Trigonal Co2AgGa2 from first principles

This crystal was built from Pt2ZnGa2 (P-3m1) by replacing Zn by Ag, then replacing Pt by Co.

Our DFT code relaxed the cell in r2SCAN, with our DFT code's soft PAW datasets, plane waves to 500 eV, Gaussian smearing of 0.1 eV. That geometry also served for PBEsol+SOC (VASP). A copy was also relaxed with the hybrid HSE06 (our DFT code) and PBEsol (our DFT code).

Computing times, on virtual CPUs of a shared AMD EPYC server
Method | k-points | One run
r2SCAN (our DFT code) | 10×10×7 | 56 s on 1 CPU
PBEsol (our DFT code) | 10×10×7 | 39 s on 1 CPU
PBEsol+SOC (VASP) | 10×10×7 | not given
LAK (VASP) | 10×10×7 | not given
HSE06 (our DFT code) | 8×8×6 | 33 s on 8 CPUs
RPA@PBEsol (VASP) | n/a | not given
PBEsol+DMFT (w2dynamics) | 12×12×10 | not given
One run is the wall time to compute the 5-atom cell from scratch, at fixed geometry with those k-points, plus any analysis of its bands, orbitals and charges, which differs between methods. The RPA's time for a cell covers about twenty starts of its program, on the primitive cell and several k-meshes, which count as one run. DMFT's k-points and times are for primitive cells, which can have fewer atoms, and one run covers its bands and all the iterations of its loop.

r2SCAN tends to overstate a metal's moments. HSE06 tends to make a metal's bands too wide and its moments too large, so a GGA is often nearer to measurement. The density of states is a broadened average over interpolated bands, and can be 20% or more from the value at the Fermi level itself. The spins were started parallel, and another order may lie lower.

Trigonal, P-3m1 (No. 164), with a = 4.231 Å, c = 4.822 Å
Ag 1a (0, 0, 0)
Ga 2d (2/3, 1/3, 0.331)
Co 2d (1/3, 2/3, 0.171)

Property | r2SCAN | HSE06 | PBEsol | PBEsol+SOC
Formation energy (eV/atom) | 0.169 | n/a | 0.066 | n/a
Spin moment per atom (μB) | 0.54 | 0.78 | 0.05 | 0.05
Volume per atom (Å³) | 14.95 | n/a | 14.12 | n/a
Bulk modulus (GPa) | n/a | n/a | 145 | n/a
Density of states at E_F (states/eV per atom) | 0.69 | 0.27 | 0.83 | 0.87
Shear modulus (GPa) | n/a | n/a | 35 | n/a

It has no band gap in r2SCAN, and the states at the Fermi level are mainly Co d. It has none in HSE06 either. r2SCAN-L in the program VASP has no result, as it failed a test of convergence. Dynamical mean-field theory (PBEsol+DMFT in w2dynamics; U = 7.3 eV and J = 0.88 eV on Co d) describes the paramagnet at 600 K. Such results depend on U and J. The paramagnet is a Fermi liquid. It has a mass enhancement of 1.7 and no large unscreened d moment.

At 0 K, r2SCAN finds it unstable, with imaginary vibration at the zone centre (down to 214i cm⁻¹), though PBEsol finds no imaginary vibration at the zone centre. In r2SCAN it is unstable against its elements. The RPA's numerical error is about 5 meV per atom in a crystal with a clear gap and 15 in one without, or at times three times that, so it doesn't resolve smaller differences. Its formation energies count from magnetic elements whose own energies can be 0.1 to 0.2 eV per atom off. In RPA@PBEsol (VASP), at the r2SCAN geometry and so with some strain energy, this crystal's formation energy from the elements is 0.134 eV/atom.